Relaxed structures: Cu4ZnAl3

One point defect at a time was put into Cu4ZnAl3: Cu vacancy (site 1 of 2); Zn-on-Cu antisite (site 2 of 2); Zn vacancy. The perfect cell has 32 atoms. Its lattice was held, and the atoms relaxed.

Cu4ZnAl3 (Pmma), relaxed in r2SCAN:
{"group": "Pmma", "cell": {"a": 8.406, "b": 5.586, "c": 4.369}, "sites": [["Al", "2d", 0, 0.5, 0.5], ["Al", "2e", 0.25, 0, 0.9065], ["Al", "2f", 0.25, 0.5, 0.9113], ["Cu", "4g", 0, 0.2519, 0], ["Cu", "4k", 0.25, 0.251, 0.3974], ["Zn", "2c", 0, 0, 0.5]]}

Cu4ZnAl3 (Pmma), relaxed in PBEsol:
{"group": "Pmma", "cell": {"a": 8.406, "b": 5.522, "c": 4.397}, "sites": [["Al", "2d", 0, 0.5, 0.5], ["Al", "2e", 0.25, 0, 0.8944], ["Al", "2f", 0.25, 0.5, 0.9006], ["Cu", "4g", 0, 0.2519, 0], ["Cu", "4k", 0.25, 0.2509, 0.3847], ["Zn", "2c", 0, 0, 0.5]]}

Cu4ZnAl3 (Pmma), relaxed in r2SCAN+D3(BJ)-ATM:
{"group": "Pmma", "cell": {"a": 8.372, "b": 5.567, "c": 4.348}, "sites": [["Al", "2d", 0, 0.5, 0.5], ["Al", "2e", 0.25, 0, 0.907], ["Al", "2f", 0.25, 0.5, 0.912], ["Cu", "4g", 0, 0.2518, 0], ["Cu", "4k", 0.25, 0.251, 0.3983], ["Zn", "2c", 0, 0, 0.5]]}

A neutral Cu vacancy (site 1 of 2) in Cu4ZnAl3 (Pmma), 32-atom cell, relaxed in r2SCAN:
31
Lattice="0 5.5862 4.3689 0 -5.5862 4.3689 8.4065 0 0" pbc="T T T"
Al 2.196 0.028 0.26
Cu 6.287 -1.399 1.861
Cu 6.379 1.406 1.872
Zn 4.248 0.035 2.08
Zn 0.043 -0.005 2.199
Al 0.045 2.805 2.202
Al 4.155 -2.831 2.268
Cu 2.117 -1.404 2.494
Cu 2.176 1.406 2.462
Al 6.228 -2.811 4.117
Al 6.321 0.001 4.083
Al 6.328 2.787 4.097
Cu 0 -4.175 4.369
Cu 0 -1.452 4.369
Cu 4.203 -1.34 4.369
Cu 0 1.4 4.369
Cu 4.203 1.396 4.369
Cu 4.203 4.079 4.369
Cu 0 4.234 4.369
Al 2.179 -2.811 4.621
Al 2.078 2.787 4.641
Al 2.086 0.001 4.655
Cu 6.289 -1.404 6.243
Cu 6.231 1.406 6.276
Al 4.251 -2.831 6.47
Zn 8.364 -0.005 6.539
Al 8.362 2.805 6.536
Zn 4.159 0.035 6.658
Cu 2.119 -1.399 6.876
Cu 2.027 1.406 6.866
Al 6.211 0.028 8.478

A neutral Cu vacancy (site 1 of 2) in Cu4ZnAl3 (Pmma), 32-atom cell, relaxed in PBEsol:
31
Lattice="0 5.5218 4.3965 0 -5.5218 4.3965 8.4063 0 0" pbc="T T T"
Al 2.195 0.027 0.371
Cu 6.291 -1.375 1.746
Cu 6.385 1.386 1.77
Zn 4.253 0.025 2.104
Zn 0.05 -0.005 2.209
Al 0.052 2.773 2.214
Al 4.149 -2.791 2.278
Cu 2.114 -1.387 2.639
Cu 2.188 1.386 2.596
Al 6.228 -2.78 4.046
Al 6.321 0 3.992
Al 6.33 2.756 4.019
Cu 0 -4.128 4.397
Cu 0 -1.432 4.397
Cu 4.203 -1.318 4.397
Cu 0 1.383 4.397
Cu 4.203 1.381 4.397
Cu 4.203 4.03 4.397
Cu 0 4.183 4.397
Al 2.178 -2.78 4.747
Al 2.085 0 4.801
Al 2.076 2.756 4.774
Cu 6.292 -1.387 6.154
Cu 6.218 1.386 6.197
Al 4.257 -2.791 6.515
Zn 8.356 -0.005 6.584
Al 8.354 2.773 6.579
Zn 4.154 0.025 6.689
Cu 2.115 -1.375 7.047
Cu 2.021 1.386 7.023
Al 6.211 0.027 8.422

A neutral Cu vacancy (site 1 of 2) in Cu4ZnAl3 (Pmma), 32-atom cell, relaxed in r2SCAN+D3(BJ)-ATM:
31
Lattice="0 5.5671 4.3483 0 -5.5671 4.3483 8.3723 0 0" pbc="T T T"
Al 2.192 0.03 0.242
Cu 6.261 -1.397 1.874
Cu 6.352 1.402 1.882
Zn 4.23 0.037 2.067
Zn 0.041 -0.006 2.19
Al 0.043 2.795 2.191
Al 4.14 -2.824 2.26
Cu 2.162 1.401 2.434
Cu 2.11 -1.397 2.462
Al 6.2 -2.803 4.114
Al 6.295 0 4.081
Al 6.303 2.778 4.093
Cu 0 -4.162 4.348
Cu 0 -1.448 4.348
Cu 4.186 -1.334 4.348
Cu 0 1.396 4.348
Cu 4.186 1.39 4.348
Cu 4.186 4.065 4.348
Cu 0 4.222 4.348
Al 2.172 -2.803 4.583
Al 2.077 0 4.616
Al 2.07 2.778 4.604
Cu 6.262 -1.397 6.235
Cu 6.21 1.401 6.263
Al 4.232 -2.824 6.437
Zn 8.331 -0.006 6.507
Al 8.329 2.795 6.506
Zn 4.143 0.037 6.63
Cu 2.111 -1.397 6.823
Cu 2.02 1.402 6.815
Al 6.181 0.03 8.455

A neutral Zn-on-Cu antisite (site 2 of 2) in Cu4ZnAl3 (Pmma), 32-atom cell, relaxed in r2SCAN:
32
Lattice="0 5.5862 4.3689 0 -5.5862 4.3689 8.4065 0 0" pbc="T T T"
Al 2.102 0.013 0.439
Cu 6.305 -1.356 1.703
Zn 6.305 1.354 1.691
Zn 0.033 -0.013 2.223
Zn 4.17 -0.013 2.223
Al 0.039 2.816 2.22
Al 4.164 2.816 2.22
Cu 2.102 -1.427 2.66
Cu 2.102 1.402 2.668
Al 6.305 -2.786 3.89
Al 6.305 -0.02 3.981
Al 6.305 2.811 3.991
Cu 4.215 -4.182 4.378
Cu 8.395 -4.182 4.378
Cu 4.208 -1.439 4.378
Cu 8.402 -1.439 4.378
Cu 4.207 1.412 4.375
Cu 8.403 1.412 4.375
Cu 4.206 4.215 4.379
Cu 8.404 4.215 4.379
Al 2.102 -2.804 4.776
Al 2.102 -0.009 4.793
Al 2.102 2.807 4.767
Cu 6.305 -1.456 6.069
Cu 6.305 1.407 6.064
Zn 4.207 0.003 6.536
Zn 8.403 0.003 6.536
Al 0.002 2.794 6.54
Al 4.201 2.794 6.54
Cu 2.102 -1.363 7.031
Cu 2.102 1.4 7.013
Al 6.305 -0.016 8.212

A neutral Zn-on-Cu antisite (site 2 of 2) in Cu4ZnAl3 (Pmma), 32-atom cell, relaxed in PBEsol:
32
Lattice="0 5.5218 4.3965 0 -5.5218 4.3965 8.4063 0 0" pbc="T T T"
Al 2.102 0.013 0.493
Cu 6.305 -1.343 1.667
Zn 6.305 1.335 1.653
Zn 0.03 -0.011 2.236
Zn 4.173 -0.011 2.236
Al 0.039 2.786 2.233
Al 4.164 2.786 2.233
Cu 2.102 -1.407 2.727
Cu 2.102 1.383 2.734
Al 6.305 -2.755 3.878
Al 6.305 -0.019 3.96
Al 6.305 2.778 3.977
Cu 4.214 -4.136 4.403
Cu 8.395 -4.136 4.403
Cu 4.208 -1.422 4.405
Cu 8.401 -1.422 4.405
Cu 4.207 1.396 4.399
Cu 8.402 1.396 4.399
Cu 4.206 4.168 4.407
Cu 8.403 4.168 4.407
Al 2.102 -2.771 4.845
Al 2.102 2.774 4.834
Al 2.102 -0.007 4.872
Cu 6.305 -1.437 6.06
Cu 6.305 1.389 6.058
Zn 4.205 0.003 6.575
Zn 8.404 0.003 6.575
Al 0.004 2.761 6.581
Al 4.199 2.761 6.581
Cu 2.102 -1.343 7.127
Cu 2.102 1.381 7.11
Al 6.305 -0.017 8.217

A neutral Zn-on-Cu antisite (site 2 of 2) in Cu4ZnAl3 (Pmma), 32-atom cell, relaxed in r2SCAN+D3(BJ)-ATM:
32
Lattice="0 5.5671 4.3483 0 -5.5671 4.3483 8.3723 0 0" pbc="T T T"
Al 2.093 0.012 0.428
Cu 6.279 -1.352 1.704
Zn 6.279 1.351 1.692
Zn 0.032 -0.012 2.211
Zn 4.154 -0.012 2.211
Al 0.039 2.806 2.208
Al 4.148 2.806 2.208
Cu 2.093 -1.421 2.638
Cu 2.093 1.398 2.645
Al 6.279 -2.776 3.88
Al 6.279 -0.019 3.969
Al 6.279 2.801 3.979
Cu 4.198 -4.168 4.358
Cu 8.361 -4.168 4.358
Cu 4.191 -1.432 4.358
Cu 8.368 -1.432 4.358
Cu 4.19 1.406 4.355
Cu 8.369 1.406 4.355
Cu 4.189 4.199 4.359
Cu 8.37 4.199 4.359
Al 2.093 -2.793 4.745
Al 2.093 2.796 4.737
Al 2.093 -0.008 4.763
Cu 6.279 -1.449 6.05
Cu 6.279 1.402 6.044
Zn 4.19 0.003 6.507
Zn 8.369 0.003 6.507
Al 0.002 2.785 6.51
Al 4.184 2.785 6.51
Cu 2.093 -1.361 6.988
Cu 2.093 1.395 6.97
Al 6.279 -0.016 8.183

A neutral Zn vacancy in Cu4ZnAl3 (Pmma), 32-atom cell, relaxed in r2SCAN:
{"group": "C2/m", "cell": {"a": 8.738, "b": 11.172, "c": 8.406, "beta": 90.0}, "sites": [["Al", "4g", 0, 0.2443, 0], ["Al", "4h", 0, 0.254, 0.5], ["Al", "4i", 0.2113, 0, 0.7524], ["Al", "4i", 0.2137, 0.5, 0.7456], ["Al", "8j", 0.2156, 0.25, 0.7469], ["Cu", "8j", 0.0391, 0.122, 0.2603], ["Cu", "8j", 0.0401, 0.3747, 0.2464], ["Cu", "8j", 0.2387, 0.1218, 0.5026], ["Cu", "8j", 0.2449, 0.3733, 0.9985], ["Zn", "2a", 0, 0, 0], ["Zn", "2b", 0, 0.5, 0], ["Zn", "2d", 0, 0.5, 0.5]]}

A neutral Zn vacancy in Cu4ZnAl3 (Pmma), 32-atom cell, relaxed in PBEsol:
{"group": "C2/m", "cell": {"a": 8.793, "b": 11.044, "c": 8.406, "beta": 90.0}, "sites": [["Al", "4g", 0, 0.2471, 0], ["Al", "4h", 0, 0.2465, 0.5], ["Al", "4i", 0.1937, 0, 0.7453], ["Al", "4i", 0.1997, 0.5, 0.7479], ["Al", "8j", 0.2026, 0.2491, 0.7485], ["Cu", "8j", 0.0552, 0.3754, 0.2493], ["Cu", "8j", 0.0562, 0.1227, 0.254], ["Cu", "8j", 0.2464, 0.1239, 0.4999], ["Cu", "8j", 0.2473, 0.3747, 0.0008], ["Zn", "2a", 0, 0, 0], ["Zn", "2b", 0, 0.5, 0], ["Zn", "2d", 0, 0.5, 0.5]]}

A neutral Zn vacancy in Cu4ZnAl3 (Pmma), 32-atom cell, relaxed in r2SCAN+D3(BJ)-ATM:
{"group": "C2/m", "cell": {"a": 8.697, "b": 11.134, "c": 8.372, "beta": 90.0}, "sites": [["Al", "4g", 0, 0.2418, 0], ["Al", "4h", 0, 0.2577, 0.5], ["Al", "4i", 0.2214, 0, 0.755], ["Al", "4i", 0.222, 0.5, 0.7453], ["Al", "8j", 0.2245, 0.2505, 0.7457], ["Cu", "8j", 0.0279, 0.1208, 0.2654], ["Cu", "8j", 0.0303, 0.3744, 0.2443], ["Cu", "8j", 0.2326, 0.1202, 0.5036], ["Cu", "8j", 0.2425, 0.3726, 0.9979], ["Zn", "2a", 0, 0, 0], ["Zn", "2b", 0, 0.5, 0], ["Zn", "2d", 0, 0.5, 0.5]]}
